Relaxed structures: GaAlPSb

One point defect at a time was put into GaAlPSb: P vacancy (site 2 of 3); Sb-on-P antisite (site 3 of 3). The perfect cell has 24 atoms. Its lattice was held, and the atoms relaxed.

GaAlPSb (Pm), relaxed in r2SCAN (our DFT code):
{"group": "Pm", "cell": {"a": 7.117, "b": 4.107, "c": 10.058, "beta": 90.02}, "sites": [["Al", "1a", 0.1693, 0, 0.3588], ["Al", "1a", 0.8112, 0, 0.6541], ["Al", "1b", 0.3527, 0.5, 0.6617], ["Ga", "1a", 0.5009, 0, 0.9766], ["Ga", "1b", 0.0022, 0.5, 0.002], ["Ga", "1b", 0.6625, 0.5, 0.3451], ["P", "1a", 0.4982, 0, 0.7388], ["P", "1a", 0.8287, 0, 0.4175], ["P", "1b", 0.3367, 0.5, 0.4263], ["Sb", "1a", 0.1752, 0, 0.0937], ["Sb", "1b", 0.0003, 0.5, 0.7431], ["Sb", "1b", 0.6619, 0.5, 0.0821]]}

GaAlPSb (Pm), relaxed in PBEsol (our DFT code):
{"group": "Pm", "cell": {"a": 7.1, "b": 4.094, "c": 10.028, "beta": 90.01}, "sites": [["Al", "1a", 0.3528, 0, 0.6615], ["Al", "1b", 0.1688, 0.5, 0.3602], ["Al", "1b", 0.8107, 0.5, 0.6534], ["Ga", "1a", 0.0025, 0, 0.002], ["Ga", "1a", 0.6624, 0, 0.3458], ["Ga", "1b", 0.5013, 0.5, 0.976], ["P", "1a", 0.3368, 0, 0.4259], ["P", "1b", 0.4978, 0.5, 0.7387], ["P", "1b", 0.8281, 0.5, 0.4164], ["Sb", "1a", 0.0004, 0, 0.7429], ["Sb", "1a", 0.6621, 0, 0.0826], ["Sb", "1b", 0.1765, 0.5, 0.0945]]}

GaAlPSb (Pm), relaxed in GAM (VASP):
{"group": "Pm", "cell": {"a": 7.215, "b": 4.156, "c": 10.203, "beta": 90.02}, "sites": [["Al", "1a", 0.3538, 0, 0.3407], ["Al", "1b", 0.1692, 0.5, 0.6384], ["Al", "1b", 0.8093, 0.5, 0.3466], ["Ga", "1a", 0.0026, 0, 0.9982], ["Ga", "1a", 0.6629, 0, 0.652], ["Ga", "1b", 0.5007, 0.5, 0.0268], ["P", "1a", 0.3343, 0, 0.5721], ["P", "1b", 0.4983, 0.5, 0.2649], ["P", "1b", 0.8309, 0.5, 0.5794], ["Sb", "1a", 0.0005, 0, 0.2586], ["Sb", "1a", 0.6618, 0, 0.9182], ["Sb", "1b", 0.1758, 0.5, 0.9041]]}

A neutral P vacancy (site 2 of 3) in GaAlPSb (Pm), 24-atom cell, relaxed in r2SCAN (our DFT code):
23
Lattice="0 -8.2143 0 7.1166 -4.1071 -0.0014 -0.0019 4.1071 10.0579" pbc="T T T"
Ga 3.553 -6.15 0.294
Ga 3.553 -2.065 0.294
Sb 6.937 -8.214 2.644
Sb 7.096 -4.107 2.586
P 3.564 -6.194 2.702
P 3.564 -2.02 2.702
Al 4.567 -4.107 3.385
Al 1.307 -6.11 3.455
Al 1.307 -2.104 3.455
Al 4.504 -8.214 3.909
P 4.708 -4.107 5.746
P 1.234 -6.157 5.832
P 1.234 -2.058 5.832
Ga 2.605 0 6.266
Al 5.989 -6.08 6.366
Al 5.989 -2.134 6.366
Ga 2.375 -4.107 6.566
Sb 5.859 -6.168 9.058
Sb 5.859 -2.046 9.058
Sb 2.446 0 9.123
Sb 2.425 -4.107 9.229
Ga 7.112 -4.107 10.05
Ga 7.103 0 10.043

A neutral P vacancy (site 2 of 3) in GaAlPSb (Pm), 24-atom cell, relaxed in PBEsol (our DFT code):
23
Lattice="0 -8.188 0 7.0999 -4.094 -0.0007 -0.001 4.094 10.0276" pbc="T T T"
Ga 3.554 -6.139 0.313
Ga 3.554 -2.049 0.313
Sb 6.923 -8.188 2.624
Sb 7.085 -4.094 2.583
P 3.587 -6.197 2.715
P 3.587 -1.991 2.715
Al 1.325 -6.089 3.444
Al 4.557 -4.094 3.378
Al 1.325 -2.099 3.444
Al 4.536 -8.188 3.978
P 4.694 -4.094 5.734
P 1.226 -6.136 5.822
P 1.226 -2.052 5.822
Al 5.932 -6.125 6.286
Al 5.932 -2.063 6.286
Ga 2.577 0 6.287
Ga 2.374 -4.094 6.535
Sb 5.83 -6.162 8.996
Sb 5.83 -2.026 8.996
Sb 2.438 0 9.121
Sb 2.426 -4.094 9.196
Ga 7.071 -4.094 9.992
Ga 7.088 0 10.013

A neutral P vacancy (site 2 of 3) in GaAlPSb (Pm), 24-atom cell, relaxed in GAM (VASP):
23
Lattice="0 -8.3119 0 7.2153 -4.156 0.0013 0.0018 4.156 10.2034" pbc="T T T"
Ga 0.026 -4.156 0.042
Ga 3.554 -6.175 0.275
Ga 3.554 -2.137 0.275
Sb 7.182 -4.156 2.61
P 3.524 -6.201 2.72
P 3.524 -2.111 2.72
Sb 6.961 -8.312 2.761
Al 4.631 -4.156 3.437
Al 1.27 -6.176 3.524
Al 1.27 -2.136 3.524
Al 4.367 -8.312 3.706
P 4.834 -4.156 5.814
P 1.282 -6.248 5.892
P 1.282 -2.064 5.892
Ga 2.752 0 6.203
Al 6.277 -5.866 6.638
Al 6.277 -2.446 6.638
Ga 2.401 -4.156 6.691
Sb 2.464 0 9.195
Sb 5.949 -6.222 9.253
Sb 5.949 -2.09 9.253
Sb 2.48 -4.156 9.39
Ga 0.01 -4.156 10.145

A neutral Sb-on-P antisite (site 3 of 3) in GaAlPSb (Pm), 24-atom cell, relaxed in r2SCAN (our DFT code):
24
Lattice="0 -8.2143 0 7.1166 -4.1071 -0.0014 -0.0019 4.1071 10.0579" pbc="T T T"
Ga 3.562 -2.054 0.236
Sb 7.11 -8.201 2.587
Sb 3.579 -6.161 2.571
Sb 7.11 -4.12 2.587
P 3.556 -2.054 2.628
Al 4.666 -8.344 3.469
Al 1.197 -6.161 3.529
Al 4.666 -3.978 3.469
Al 1.338 -2.054 3.5
P 4.731 -8.236 5.822
P 4.731 -4.085 5.822
P 1.19 -6.161 5.87
P 1.217 -2.054 5.87
Al 5.912 -6.161 6.448
Al 5.93 -2.054 6.496
Ga 2.386 -4.125 6.567
Ga 2.386 0.018 6.567
Sb 5.869 -6.161 9.114
Sb 5.936 -2.054 9.11
Sb 2.385 -4.144 9.186
Sb 2.385 0.037 9.186
Ga 3.559 -2.054 10.048
Ga 7.102 -8.196 10.054
Ga 7.102 -4.125 10.054

A neutral Sb-on-P antisite (site 3 of 3) in GaAlPSb (Pm), 24-atom cell, relaxed in PBEsol (our DFT code):
24
Lattice="0 -8.188 0 7.0999 -4.094 -0.0007 -0.001 4.094 10.0276" pbc="T T T"
Ga 3.552 -2.047 0.244
Sb 7.094 -8.172 2.58
Sb 3.573 -6.141 2.564
Sb 7.094 -4.11 2.58
P 3.547 -2.047 2.622
Al 4.656 -8.319 3.465
Al 1.195 -6.141 3.526
Al 4.656 -3.963 3.465
Al 1.338 -2.047 3.501
P 4.719 -8.21 5.812
P 4.719 -4.072 5.812
P 1.191 -6.141 5.863
P 1.218 -2.047 5.867
Al 5.901 -6.141 6.412
Ga 2.381 -4.113 6.537
Al 5.92 -2.047 6.466
Ga 2.381 0.019 6.537
Sb 5.847 -6.141 9.075
Sb 5.922 -2.047 9.077
Sb 2.381 -4.136 9.152
Sb 2.381 0.042 9.152
Ga 7.086 -8.166 10.023
Ga 7.086 -4.116 10.023
Ga 3.55 -2.047 10.018

A neutral Sb-on-P antisite (site 3 of 3) in GaAlPSb (Pm), 24-atom cell, relaxed in GAM (VASP):
24
Lattice="0 -8.3119 0 7.2153 -4.156 0.0013 0.0018 4.156 10.2034" pbc="T T T"
Ga 3.609 -6.234 0.011
Ga 3.616 -2.078 0.278
Sb 7.21 -8.3 2.642
Sb 3.619 -6.234 2.649
Sb 7.21 -4.168 2.642
P 3.609 -2.078 2.711
Al 4.73 -8.454 3.54
Al 4.73 -4.014 3.54
Al 1.204 -6.234 3.613
Al 1.371 -2.078 3.564
P 4.82 -8.336 5.887
P 1.189 -6.234 5.946
P 4.82 -4.132 5.887
P 1.22 -2.078 5.927
Al 5.999 -6.234 6.513
Ga 2.423 -4.171 6.637
Al 6.014 -2.078 6.564
Ga 2.423 0.015 6.637
Sb 5.951 -6.234 9.225
Sb 6.011 -2.078 9.215
Sb 2.426 -4.197 9.317
Sb 2.426 0.041 9.317
Ga 7.203 -8.296 10.2
Ga 7.203 -4.172 10.2
